Relaxed structures: KBa2BiO5

In KBa2BiO5, every Bi atom was replaced by As or Sb. Each began in the structure of KBa2BiO5, and the atoms and the lattice relaxed within its symmetry.

KBa2BiO5 (Immm), relaxed in LDA (GPAW):
{"group": "Immm", "cell": {"a": 4.213, "b": 6.358, "c": 12.097}, "sites": [["Ba", "4j", 0, 0.5, 0.2231], ["Bi", "2c", 0, 0, 0.5], ["K", "2a", 0, 0, 0], ["O", "2d", 0, 0.5, 0], ["O", "8l", 0, 0.2217, 0.3723]]}

KBa2AsO5 (Immm), unstable to distortion according to a learned potential, relaxed in PBEsol (our DFT code):
{"group": "Immm", "cell": {"a": 3.968, "b": 6.24, "c": 11.556}, "sites": [["As", "2c", 0, 0, 0.5], ["Ba", "4j", 0, 0.5, 0.2236], ["K", "2a", 0, 0, 0], ["O", "2d", 0, 0.5, 0], ["O", "8l", 0, 0.207, 0.3849]]}

KBa2AsO5 (Immm), unstable to distortion according to a learned potential, relaxed in r2SCAN+rVV10 (our DFT code):
{"group": "Immm", "cell": {"a": 3.944, "b": 6.235, "c": 11.612}, "sites": [["As", "2c", 0, 0, 0.5], ["Ba", "4j", 0, 0.5, 0.2247], ["K", "2a", 0, 0, 0], ["O", "2d", 0, 0.5, 0], ["O", "8l", 0, 0.2066, 0.3864]]}

KBa2SbO5 (Immm), relaxed in PBEsol (our DFT code):
{"group": "Immm", "cell": {"a": 4.098, "b": 6.375, "c": 11.942}, "sites": [["Ba", "4j", 0, 0.5, 0.2252], ["K", "2a", 0, 0, 0], ["O", "2d", 0, 0.5, 0], ["O", "8l", 0, 0.2153, 0.3773], ["Sb", "2c", 0, 0, 0.5]]}

KBa2SbO5 (Immm), relaxed in LDA (GPAW):
{"group": "Immm", "cell": {"a": 4.033, "b": 6.298, "c": 11.906}, "sites": [["Ba", "4j", 0, 0.5, 0.2256], ["K", "2a", 0, 0, 0], ["O", "2d", 0, 0.5, 0], ["O", "8l", 0, 0.2156, 0.3788], ["Sb", "2c", 0, 0, 0.5]]}

KBa2SbO5 (Immm), relaxed in r2SCAN+rVV10 (our DFT code):
{"group": "Immm", "cell": {"a": 4.068, "b": 6.371, "c": 12.012}, "sites": [["Ba", "4j", 0, 0.5, 0.2262], ["K", "2a", 0, 0, 0], ["O", "2d", 0, 0.5, 0], ["O", "8l", 0, 0.2151, 0.3791], ["Sb", "2c", 0, 0, 0.5]]}

KBa2SbO5 (Immm), held on the lattice of KBa2BiO5, relaxed in r2SCAN (our DFT code):
{"group": "Immm", "cell": {"a": 4.28, "b": 6.478, "c": 12.219}, "sites": [["Ba", "4j", 0, 0.5, 0.2216], ["K", "2a", 0, 0, 0], ["O", "2d", 0, 0.5, 0], ["O", "8l", 0, 0.2105, 0.3792], ["Sb", "2c", 0, 0, 0.5]]}

KBa2SbO5 (Immm), held on the lattice of KBa2BiO5, relaxed in PBEsol (our DFT code):
{"group": "Immm", "cell": {"a": 4.278, "b": 6.436, "c": 12.125}, "sites": [["Ba", "4j", 0, 0.5, 0.2214], ["K", "2a", 0, 0, 0], ["O", "2d", 0, 0.5, 0], ["O", "8l", 0, 0.2122, 0.3774], ["Sb", "2c", 0, 0, 0.5]]}

KBa2SbO5 (Immm), held on the lattice of KBa2BiO5, relaxed in r2SCAN+rVV10 (our DFT code):
{"group": "Immm", "cell": {"a": 4.256, "b": 6.432, "c": 12.203}, "sites": [["Ba", "4j", 0, 0.5, 0.2221], ["K", "2a", 0, 0, 0], ["O", "2d", 0, 0.5, 0], ["O", "8l", 0, 0.212, 0.3792], ["Sb", "2c", 0, 0, 0.5]]}
